Relaxed structures: WB

In WB, every B atom was replaced by C, Al, P or Ga. Each began in the structure of WB, and the atoms and the lattice relaxed within its symmetry.

WC (I41/amd), unstable to distortion according to a learned potential, relaxed in r2SCAN (VASP):
{"group": "I4_1/amd", "origin": 2, "cell": {"a": 2.998, "c": 20.528}, "sites": [["C", "8e", 0, 0.25, 0.1833], ["W", "8e", 0, 0.25, 0.0763]]}

WC (I41/amd), unstable to distortion according to a learned potential, relaxed in PBEsol (VASP):
{"group": "I4_1/amd", "origin": 2, "cell": {"a": 2.996, "c": 19.724}, "sites": [["C", "8e", 0, 0.25, 0.1846], ["W", "8e", 0, 0.25, 0.0742]]}

WAl (I41/amd), unstable to distortion according to a learned potential, relaxed in r2SCAN (VASP):
{"group": "I4_1/amd", "origin": 2, "cell": {"a": 3.57, "c": 19.129}, "sites": [["Al", "8e", 0, 0.25, 0.2069], ["W", "8e", 0, 0.25, 0.071]]}

WAl (I41/amd), unstable to distortion according to a learned potential, relaxed in PBEsol (VASP):
{"group": "I4_1/amd", "origin": 2, "cell": {"a": 3.563, "c": 19.081}, "sites": [["Al", "8e", 0, 0.25, 0.2067], ["W", "8e", 0, 0.25, 0.071]]}

WP (I41/amd), unstable to distortion according to a learned potential, relaxed in r2SCAN (VASP):
{"group": "I4_1/amd", "origin": 2, "cell": {"a": 3.183, "c": 23.531}, "sites": [["P", "8e", 0, 0.25, 0.159], ["W", "8e", 0, 0.25, 0.0481]]}

WP (I41/amd), unstable to distortion according to a learned potential, relaxed in PBEsol (VASP):
{"group": "I4_1/amd", "origin": 2, "cell": {"a": 3.146, "c": 23.588}, "sites": [["P", "8e", 0, 0.25, 0.1578], ["W", "8e", 0, 0.25, 0.0477]]}

WGa (I41/amd), unstable to distortion according to a learned potential, relaxed in r2SCAN (VASP):
{"group": "I4_1/amd", "origin": 2, "cell": {"a": 3.568, "c": 19.098}, "sites": [["Ga", "8e", 0, 0.25, 0.2072], ["W", "8e", 0, 0.25, 0.0728]]}

WGa (I41/amd), unstable to distortion according to a learned potential, relaxed in PBEsol (VASP):
{"group": "I4_1/amd", "origin": 2, "cell": {"a": 3.554, "c": 19.069}, "sites": [["Ga", "8e", 0, 0.25, 0.0429], ["W", "8e", 0, 0.25, 0.177]]}

WC (I41/amd), held on the lattice of WB, relaxed in r2SCAN (VASP):
{"group": "I4_1/amd", "origin": 2, "cell": {"a": 3.132, "c": 16.905}, "sites": [["C", "8e", 0, 0.25, 0.1879], ["W", "8e", 0, 0.25, 0.0673]]}

WC (I41/amd), held on the lattice of WB, relaxed in PBEsol (VASP):
{"group": "I4_1/amd", "origin": 2, "cell": {"a": 3.123, "c": 16.863}, "sites": [["C", "8e", 0, 0.25, 0.061], ["W", "8e", 0, 0.25, 0.1825]]}
